Relaxed structures: C4H6N4O3S2

Biaxial strain was applied to C4H6N4O3S2 in the (100) plane. Positive strain is tensile. The atoms and the rest of the lattice relaxed, so that the only stress is the imposed one.

C4H6N4O3S2 (P-1), -0.5% biaxial strain in the (100) plane, relaxed in r2SCAN+D3(BJ):
{"group": "P-1", "cell": {"a": 5.265, "b": 8.771, "c": 9.187, "alpha": 103.97, "beta": 99.46, "gamma": 99.81}, "sites": [["C", "2i", 0.088, 0.3458, 0.866], ["C", "2i", 0.2689, 0.3382, 0.7568], ["C", "2i", 0.3284, 0.1772, 0.5179], ["C", "2i", 0.4237, 0.8371, 0.6731], ["H", "2i", 0.0075, 0.7732, 0.1306], ["H", "2i", 0.0367, 0.1135, 0.6269], ["H", "2i", 0.0665, 0.5952, 0.1732], ["H", "2i", 0.1943, 0.419, 0.9799], ["H", "2i", 0.4482, 0.1598, 0.9959], ["H", "2i", 0.4486, 0.643, 0.8889], ["N", "2i", 0.2009, 0.2034, 0.6355], ["N", "2i", 0.2486, 0.0415, 0.4064], ["N", "2i", 0.3914, 0.0343, 0.2968], ["N", "2i", 0.3997, 0.7504, 0.9348], ["O", "2i", 0.0059, 0.6802, 0.724], ["O", "2i", 0.188, 0.9657, 0.8805], ["O", "2i", 0.4628, 0.4449, 0.7683], ["S", "2i", 0.2263, 0.8095, 0.8073], ["S", "2i", 0.4061, 0.6916, 0.5039]]}

C4H6N4O3S2 (P-1), -0.5% biaxial strain in the (100) plane, relaxed in rVV10:
{"group": "P-1", "cell": {"a": 5.258, "b": 8.836, "c": 9.264, "alpha": 104.44, "beta": 99.62, "gamma": 99.92}, "sites": [["C", "2i", 0.088, 0.3472, 0.8677], ["C", "2i", 0.27, 0.3399, 0.7586], ["C", "2i", 0.3303, 0.1785, 0.5188], ["C", "2i", 0.4199, 0.8353, 0.6719], ["H", "2i", 0.0087, 0.7723, 0.1299], ["H", "2i", 0.0361, 0.1137, 0.6272], ["H", "2i", 0.0681, 0.5938, 0.1705], ["H", "2i", 0.1963, 0.4202, 0.9823], ["H", "2i", 0.4468, 0.156, 0.995], ["H", "2i", 0.4509, 0.6451, 0.8901], ["N", "2i", 0.2017, 0.2045, 0.6364], ["N", "2i", 0.2505, 0.0417, 0.4068], ["N", "2i", 0.395, 0.0347, 0.2971], ["N", "2i", 0.3988, 0.752, 0.9366], ["O", "2i", 0.0022, 0.324, 0.2773], ["O", "2i", 0.1797, 0.9658, 0.8797], ["O", "2i", 0.4662, 0.4479, 0.7708], ["S", "2i", 0.2208, 0.8084, 0.8067], ["S", "2i", 0.4022, 0.6881, 0.5018]]}

C4H6N4O3S2 (P-1), -0.5% biaxial strain in the (100) plane, relaxed in r2SCAN+D4:
{"group": "P-1", "cell": {"a": 5.281, "b": 8.785, "c": 9.209, "alpha": 104.09, "beta": 99.36, "gamma": 99.78}, "sites": [["C", "2i", 0.0883, 0.3457, 0.8656], ["C", "2i", 0.2684, 0.3378, 0.7563], ["C", "2i", 0.3272, 0.1768, 0.5177], ["C", "2i", 0.4255, 0.8376, 0.6729], ["H", "2i", 0.0066, 0.773, 0.1307], ["H", "2i", 0.0363, 0.1135, 0.6267], ["H", "2i", 0.0659, 0.5955, 0.1733], ["H", "2i", 0.1946, 0.419, 0.9792], ["H", "2i", 0.4481, 0.6432, 0.8879], ["H", "2i", 0.4487, 0.1599, 0.9968], ["N", "2i", 0.2001, 0.2031, 0.6352], ["N", "2i", 0.2479, 0.0413, 0.4063], ["N", "2i", 0.3903, 0.0341, 0.297], ["N", "2i", 0.4, 0.7506, 0.9336], ["O", "2i", 0.0086, 0.681, 0.7229], ["O", "2i", 0.1899, 0.966, 0.8799], ["O", "2i", 0.4618, 0.4441, 0.7678], ["S", "2i", 0.2281, 0.81, 0.8066], ["S", "2i", 0.4081, 0.6924, 0.5039]]}

C4H6N4O3S2 (P-1), -1% biaxial strain in the (100) plane, relaxed in r2SCAN+D3(BJ):
{"group": "P-1", "cell": {"a": 5.297, "b": 8.727, "c": 9.141, "alpha": 103.98, "beta": 99.44, "gamma": 99.8}, "sites": [["C", "2i", 0.0886, 0.3451, 0.8679], ["C", "2i", 0.2689, 0.3377, 0.7585], ["C", "2i", 0.328, 0.1769, 0.5182], ["C", "2i", 0.424, 0.8371, 0.673], ["H", "2i", 0.0057, 0.7746, 0.1286], ["H", "2i", 0.0364, 0.113, 0.627], ["H", "2i", 0.0654, 0.5962, 0.1718], ["H", "2i", 0.1936, 0.4187, 0.9825], ["H", "2i", 0.4462, 0.6422, 0.8903], ["H", "2i", 0.4516, 0.1595, 0.9944], ["N", "2i", 0.2004, 0.2029, 0.636], ["N", "2i", 0.2486, 0.0409, 0.4056], ["N", "2i", 0.3915, 0.034, 0.296], ["N", "2i", 0.3974, 0.7502, 0.9359], ["O", "2i", 0.0076, 0.6794, 0.7229], ["O", "2i", 0.1877, 0.9664, 0.8802], ["O", "2i", 0.4627, 0.4443, 0.7707], ["S", "2i", 0.2263, 0.8093, 0.8071], ["S", "2i", 0.4068, 0.6915, 0.5026]]}

C4H6N4O3S2 (P-1), -1% biaxial strain in the (100) plane, relaxed in rVV10:
{"group": "P-1", "cell": {"a": 5.291, "b": 8.792, "c": 9.218, "alpha": 104.45, "beta": 99.59, "gamma": 99.84}, "sites": [["C", "2i", 0.0878, 0.3468, 0.869], ["C", "2i", 0.2694, 0.3395, 0.7598], ["C", "2i", 0.3297, 0.178, 0.5187], ["C", "2i", 0.4205, 0.8356, 0.6723], ["H", "2i", 0.0081, 0.7732, 0.1287], ["H", "2i", 0.0356, 0.1134, 0.627], ["H", "2i", 0.0674, 0.594, 0.1697], ["H", "2i", 0.1946, 0.42, 0.9843], ["H", "2i", 0.4485, 0.6443, 0.8916], ["H", "2i", 0.4501, 0.1559, 0.9932], ["N", "2i", 0.2009, 0.2041, 0.6365], ["N", "2i", 0.2506, 0.0409, 0.4059], ["N", "2i", 0.3951, 0.034, 0.296], ["N", "2i", 0.3966, 0.7519, 0.9379], ["O", "2i", 0.0002, 0.3244, 0.2779], ["O", "2i", 0.1798, 0.9668, 0.88], ["O", "2i", 0.4658, 0.4472, 0.7728], ["S", "2i", 0.221, 0.8086, 0.807], ["S", "2i", 0.4036, 0.6881, 0.5011]]}

C4H6N4O3S2 (P-1), -1% biaxial strain in the (100) plane, relaxed in r2SCAN+D4:
{"group": "P-1", "cell": {"a": 5.312, "b": 8.741, "c": 9.163, "alpha": 104.1, "beta": 99.35, "gamma": 99.77}, "sites": [["C", "2i", 0.089, 0.345, 0.8677], ["C", "2i", 0.2683, 0.3373, 0.7581], ["C", "2i", 0.3269, 0.1765, 0.5181], ["C", "2i", 0.4257, 0.8374, 0.6726], ["H", "2i", 0.0048, 0.7745, 0.1287], ["H", "2i", 0.0361, 0.1129, 0.6269], ["H", "2i", 0.0648, 0.5964, 0.1717], ["H", "2i", 0.194, 0.4188, 0.9819], ["H", "2i", 0.4458, 0.6422, 0.8892], ["H", "2i", 0.4519, 0.1597, 0.9954], ["N", "2i", 0.1997, 0.2027, 0.6358], ["N", "2i", 0.2479, 0.0408, 0.4056], ["N", "2i", 0.3904, 0.0339, 0.2962], ["N", "2i", 0.3978, 0.7504, 0.9344], ["O", "2i", 0.0101, 0.6801, 0.7219], ["O", "2i", 0.1896, 0.9666, 0.8795], ["O", "2i", 0.4617, 0.4437, 0.7702], ["S", "2i", 0.228, 0.8097, 0.8063], ["S", "2i", 0.4086, 0.6921, 0.5024]]}

C4H6N4O3S2 (P-1), -1.5% biaxial strain in the (100) plane, relaxed in r2SCAN+D3(BJ):
{"group": "P-1", "cell": {"a": 5.33, "b": 8.684, "c": 9.095, "alpha": 103.98, "beta": 99.45, "gamma": 99.74}, "sites": [["C", "2i", 0.0886, 0.3449, 0.8692], ["C", "2i", 0.2682, 0.3374, 0.7595], ["C", "2i", 0.3273, 0.1765, 0.5179], ["C", "2i", 0.4246, 0.8373, 0.6732], ["H", "2i", 0.0052, 0.7754, 0.1276], ["H", "2i", 0.0358, 0.1128, 0.6268], ["H", "2i", 0.0644, 0.596, 0.171], ["H", "2i", 0.1926, 0.4187, 0.9844], ["H", "2i", 0.4436, 0.6415, 0.8919], ["H", "2i", 0.4552, 0.1592, 0.9924], ["N", "2i", 0.1995, 0.2026, 0.6359], ["N", "2i", 0.2486, 0.0402, 0.4046], ["N", "2i", 0.3916, 0.0333, 0.2948], ["N", "2i", 0.3949, 0.7501, 0.9372], ["O", "2i", 0.0094, 0.679, 0.722], ["O", "2i", 0.1877, 0.9674, 0.8801], ["O", "2i", 0.462, 0.444, 0.7724], ["S", "2i", 0.2264, 0.8095, 0.8072], ["S", "2i", 0.408, 0.6915, 0.5019]]}

C4H6N4O3S2 (P-1), -1.5% biaxial strain in the (100) plane, relaxed in rVV10:
{"group": "P-1", "cell": {"a": 5.325, "b": 8.748, "c": 9.171, "alpha": 104.45, "beta": 99.61, "gamma": 99.77}, "sites": [["C", "2i", 0.0883, 0.3469, 0.8701], ["C", "2i", 0.269, 0.3393, 0.7605], ["C", "2i", 0.3289, 0.1775, 0.5182], ["C", "2i", 0.4214, 0.8361, 0.6728], ["H", "2i", 0.0072, 0.7736, 0.1278], ["H", "2i", 0.035, 0.1133, 0.6267], ["H", "2i", 0.0656, 0.5934, 0.169], ["H", "2i", 0.1943, 0.4202, 0.986], ["H", "2i", 0.4457, 0.6435, 0.893], ["H", "2i", 0.454, 0.1559, 0.9911], ["N", "2i", 0.2, 0.2038, 0.6361], ["N", "2i", 0.2504, 0.0401, 0.4046], ["N", "2i", 0.3939, 0.7516, 0.9393], ["N", "2i", 0.3948, 0.0332, 0.2946], ["O", "2i", 0.0017, 0.6757, 0.7211], ["O", "2i", 0.1803, 0.9681, 0.8803], ["O", "2i", 0.4651, 0.4469, 0.7741], ["S", "2i", 0.2213, 0.809, 0.8071], ["S", "2i", 0.4049, 0.6883, 0.5005]]}

C4H6N4O3S2 (P-1), -1.5% biaxial strain in the (100) plane, relaxed in r2SCAN+D4:
{"group": "P-1", "cell": {"a": 5.345, "b": 8.698, "c": 9.117, "alpha": 104.1, "beta": 99.35, "gamma": 99.71}, "sites": [["C", "2i", 0.089, 0.3448, 0.869], ["C", "2i", 0.2678, 0.337, 0.7591], ["C", "2i", 0.3262, 0.176, 0.5178], ["C", "2i", 0.4264, 0.8378, 0.673], ["H", "2i", 0.0042, 0.7753, 0.1276], ["H", "2i", 0.0354, 0.1127, 0.6266], ["H", "2i", 0.0637, 0.5964, 0.1709], ["H", "2i", 0.1929, 0.4187, 0.9838], ["H", "2i", 0.4433, 0.6414, 0.8907], ["H", "2i", 0.4555, 0.1595, 0.9934], ["N", "2i", 0.1988, 0.2023, 0.6357], ["N", "2i", 0.2479, 0.04, 0.4045], ["N", "2i", 0.3904, 0.0331, 0.295], ["N", "2i", 0.3954, 0.7502, 0.9358], ["O", "2i", 0.012, 0.6798, 0.721], ["O", "2i", 0.1897, 0.9676, 0.8796], ["O", "2i", 0.461, 0.4432, 0.772], ["S", "2i", 0.2282, 0.8099, 0.8064], ["S", "2i", 0.4099, 0.6923, 0.5018]]}

C4H6N4O3S2 (P-1), -1.5% biaxial strain in the (100) plane, other dimensions held, relaxed in r2SCAN+D3(BJ):
{"group": "P-1", "cell": {"a": 5.227, "b": 8.686, "c": 9.095, "alpha": 103.99, "beta": 99.38, "gamma": 99.81}, "sites": [["C", "2i", 0.0871, 0.3452, 0.8691], ["C", "2i", 0.2698, 0.3385, 0.7592], ["C", "2i", 0.3304, 0.1776, 0.5178], ["C", "2i", 0.4184, 0.8361, 0.6742], ["H", "2i", 0.0072, 0.7754, 0.1277], ["H", "2i", 0.0353, 0.1125, 0.6273], ["H", "2i", 0.0699, 0.5967, 0.1711], ["H", "2i", 0.1925, 0.4193, 0.9842], ["H", "2i", 0.4474, 0.6419, 0.8922], ["H", "2i", 0.4502, 0.1588, 0.9924], ["N", "2i", 0.2013, 0.2032, 0.6363], ["N", "2i", 0.2503, 0.0411, 0.4048], ["N", "2i", 0.395, 0.0342, 0.2946], ["N", "2i", 0.3966, 0.7498, 0.9387], ["O", "2i", 0.0013, 0.3227, 0.2734], ["O", "2i", 0.1811, 0.966, 0.8832], ["O", "2i", 0.4656, 0.4461, 0.7712], ["S", "2i", 0.2204, 0.8083, 0.8099], ["S", "2i", 0.4014, 0.6898, 0.5032]]}

C4H6N4O3S2 (P-1), -1.5% biaxial strain in the (100) plane, other dimensions held, relaxed in rVV10:
{"group": "P-1", "cell": {"a": 5.219, "b": 8.75, "c": 9.172, "alpha": 104.46, "beta": 99.53, "gamma": 99.83}, "sites": [["C", "2i", 0.0865, 0.3472, 0.8695], ["C", "2i", 0.2704, 0.3403, 0.7598], ["C", "2i", 0.3321, 0.1786, 0.5178], ["C", "2i", 0.4148, 0.8348, 0.6739], ["H", "2i", 0.0107, 0.7736, 0.1287], ["H", "2i", 0.0346, 0.1129, 0.6271], ["H", "2i", 0.0709, 0.5934, 0.1693], ["H", "2i", 0.194, 0.4205, 0.9855], ["H", "2i", 0.4486, 0.1553, 0.991], ["H", "2i", 0.4499, 0.6441, 0.8934], ["N", "2i", 0.2017, 0.2043, 0.6362], ["N", "2i", 0.2522, 0.0409, 0.4045], ["N", "2i", 0.3959, 0.7515, 0.941], ["N", "2i", 0.3987, 0.0341, 0.2941], ["O", "2i", 0.0093, 0.3262, 0.2739], ["O", "2i", 0.173, 0.9666, 0.8835], ["O", "2i", 0.4685, 0.449, 0.7723], ["S", "2i", 0.215, 0.8077, 0.8102], ["S", "2i", 0.3981, 0.6866, 0.5021]]}

C4H6N4O3S2 (P-1), -1.5% biaxial strain in the (100) plane, other dimensions held, relaxed in r2SCAN+D4:
{"group": "P-1", "cell": {"a": 5.246, "b": 8.7, "c": 9.118, "alpha": 104.11, "beta": 99.28, "gamma": 99.78}, "sites": [["C", "2i", 0.0878, 0.345, 0.869], ["C", "2i", 0.2694, 0.338, 0.7589], ["C", "2i", 0.3292, 0.1771, 0.5177], ["C", "2i", 0.4204, 0.8365, 0.6739], ["H", "2i", 0.0058, 0.7753, 0.1274], ["H", "2i", 0.035, 0.1124, 0.6272], ["H", "2i", 0.0689, 0.5971, 0.1709], ["H", "2i", 0.1931, 0.4194, 0.9837], ["H", "2i", 0.4468, 0.6418, 0.891], ["H", "2i", 0.4508, 0.1591, 0.9934], ["N", "2i", 0.2005, 0.2029, 0.6361], ["N", "2i", 0.2495, 0.0408, 0.4048], ["N", "2i", 0.3938, 0.034, 0.2948], ["N", "2i", 0.3968, 0.7499, 0.9373], ["O", "2i", 0.0018, 0.678, 0.7253], ["O", "2i", 0.1832, 0.9662, 0.8826], ["O", "2i", 0.4647, 0.4452, 0.7708], ["S", "2i", 0.2224, 0.8087, 0.8091], ["S", "2i", 0.4036, 0.6906, 0.503]]}
